Fe4Ni (I4/mmm)

The starting structure is that of Fe (Fm-3m), with 1/5 of the Fe replaced by Ni in one ordered arrangement.

How was it computed?
PBE: plane-wave DFT (VASP), gave the structure
PET-OMat-S: machine-learned potential, relaxed for itself

Computing times, on virtual CPUs of a shared server
Method | k-points | One run
PBE (VASP) | 12×12×12 | 3.1 min on 2 CPUs
PET-OMat-S | n/a | under 1 s on 1 CPU
One run is the wall time to compute the 5-atom cell from scratch, at fixed geometry with those k-points, plus any analysis of its bands, orbitals and charges, which differs between methods.

The density of states is a broadened average over interpolated bands, and can be 20% or more from the value at the Fermi level itself. Bulk Fe4Ni was computed with parallel spins. At its relaxed geometry under PBE, the lower of two antiparallel starts ends within 15 meV per magnetic atom, so the true order is left open.

Where are the atoms?
data_Fe4Ni
_symmetry_space_group_name_H-M 'I4/mmm'
_symmetry_Int_Tables_number 139
_cell_length_a 2.867
_cell_length_b 2.867
_cell_length_c 14.208
_cell_angle_alpha 90
_cell_angle_beta 90
_cell_angle_gamma 90
loop_
_atom_site_label
_atom_site_fract_x
_atom_site_fract_y
_atom_site_fract_z
Fe1 0 0 0.3998
Fe2 0 0 0.1999
Ni1 0 0 0

What does the calculation predict?
Formation energy (eV/atom): PBE gives 0.023, PET-OMat-S gives 0.025
Spin moment per atom (μB): PBE gives 2.23
Volume per atom (Å³): PBE gives 11.68, PET-OMat-S gives 11.56
Bulk modulus (GPa): PET-OMat-S gives 143
Density of states at E_F (states/eV per atom): PBE gives 1.04

It has no band gap in PBE, and the states at the Fermi level are mainly Fe d and Ni d. In Quantum ESPRESSO, PBE gives a density of states at E_F of 0.95 states/eV per atom. The force field EAM disagrees on the bulk modulus, giving 202 GPa.

What has been measured?
A sample of this composition has been made, with a cell that fits Im-3m (Dehghaniyan et al., 2024).

What is known of its stability?
At 0 K, PET-OMat-S finds no imaginary vibration in a supercell of 80 atoms. In PBE it is unstable against its elements.